Relaxed structures: W2Mo2S3Te5

One point defect at a time was put into W2Mo2S3Te5: Te-on-S antisite (site 2 of 3); Te-on-W antisite (next to 6 Te). The perfect cell has 24 atoms. Its lattice was held, and the atoms relaxed.

A neutral Te-on-S antisite (site 2 of 3) in W2Mo2S3Te5 (Pm), 24-atom cell, relaxed in rev-vdW-DF2 (VASP):
24
Lattice="-5.8606 3.3884 -0.0021 5.8606 3.3884 0.0021 -0.0072 -3.3884 -13.5818" pbc="T T T"
Te 0.974 -1.694 -11.884
Te -1.961 0 -11.876
Te 0.974 1.694 -11.884
S 3.91 0 -11.499
W -1.003 -1.744 -9.982
Mo -3.923 0 -9.988
Mo 1.996 0 -9.996
W -1.003 1.744 -9.982
S -1.944 0 -8.533
S -4.902 1.703 -8.533
S 0.959 1.686 -8.531
S -1.955 3.388 -8.446
Te 1.956 0 -5.356
Te -0.982 1.695 -5.368
Te 4.879 1.694 -5.366
Te 1.956 3.388 -5.371
W 0.969 1.702 -3.484
Mo -1.945 3.388 -3.484
Mo 3.907 3.388 -3.489
W 0.969 5.075 -3.484
Te -0.988 1.687 -1.608
Te -3.904 3.388 -1.625
Te 1.964 3.388 -1.606
Te -0.988 5.09 -1.608

A neutral Te-on-W antisite (next to 6 Te) in W2Mo2S3Te5 (Pm), 24-atom cell, relaxed in rev-vdW-DF2 (VASP):
24
Lattice="-5.8606 3.3884 -0.0021 5.8606 3.3884 0.0021 -0.0072 -3.3884 -13.5818" pbc="T T T"
Te 0.985 -1.694 -11.956
Te 1.022 1.694 -11.929
S -1.932 -0.007 -11.565
S 3.929 0.007 -11.563
W -1.005 -1.694 -10.054
Mo -3.842 0.006 -10.052
Mo 2.019 -0.006 -10.05
W -0.996 1.694 -10.07
S -4.885 1.694 -8.615
S 0.977 1.694 -8.604
S -1.912 0.021 -8.543
S -1.912 3.367 -8.543
Te 4.612 1.694 -5.817
Te 2.045 0.027 -5.474
Te 2.045 3.361 -5.474
Te -0.921 1.694 -5.098
Mo 3.909 3.06 -3.455
Mo -1.952 3.717 -3.457
Te 0.446 5.083 -3.473
W 1.288 1.694 -3.44
Te -0.922 1.694 -1.808
Te -3.817 3.374 -1.445
Te 2.043 3.403 -1.443
Te -1.311 5.083 -1.054
